Monoclinic Ga5AlN6 from first principles

This crystal was derived from Ga5AlP6 (Pm; itself made from GaP by substitution) by replacing P by N.

How was it computed?
PBEsol: plane-wave DFT (VASP), gave the structure
HSE06@PBE: hybrid DFT (GPAW), at the PBEsol geometry
PET-OMat-S: machine-learned potential, relaxed for itself

Computing times, on virtual CPUs of a shared server
Method | k-points | One run
PBEsol (VASP) | 5×8×3 | not given
HSE06@PBE (GPAW) | 3×4×2 | 2.3 min on 2 CPUs
PET-OMat-S | n/a | under 1 s on 1 CPU
One run is the wall time to compute the 12-atom cell from scratch, at fixed geometry with those k-points, plus any analysis of its bands, orbitals and charges, which differs between methods.

What does the calculation predict?
Property | PBEsol | HSE06@PBE | PET-OMat-S
Band gap (eV) | 2.04 | 3.38 | n/a
Formation energy (eV/atom) | −0.765 | n/a | −0.669
Volume per atom (Å³) | 11.21 | n/a | 11.56
Bulk modulus (GPa) | n/a | n/a | 170

In PBEsol the gap is direct; the valence edge is mainly N p; the conduction edge is mainly N s and Ga s. Local-orbital LDA in the program CP2K disagrees on the formation energy, giving −0.962 eV/atom.

What is known of its stability?
At 0 K, PET-OMat-S finds no imaginary vibration in a supercell of 24 atoms.

Where are the atoms?
data_Ga5AlN6
_symmetry_space_group_name_H-M 'Pm'
_symmetry_Int_Tables_number 6
_cell_length_a 5.481
_cell_length_b 3.167
_cell_length_c 7.753
_cell_angle_alpha 90
_cell_angle_beta 90.04
_cell_angle_gamma 90
loop_
_atom_site_label
_atom_site_fract_x
_atom_site_fract_y
_atom_site_fract_z
Al1 0.9994 0 0.9998
N1 0.5003 0.5 0.2505
N2 0.9996 0 0.2439
N3 0.1662 0.5 0.5817
N4 0.3264 0 0.9182
N5 0.6674 0 0.5847
N6 0.8403 0.5 0.9212
Ga1 0.5003 0.5 0.9998
Ga2 0.6679 0 0.3335
Ga3 0.8344 0.5 0.6691
Ga4 0.1653 0.5 0.3311
Ga5 0.3326 0 0.6667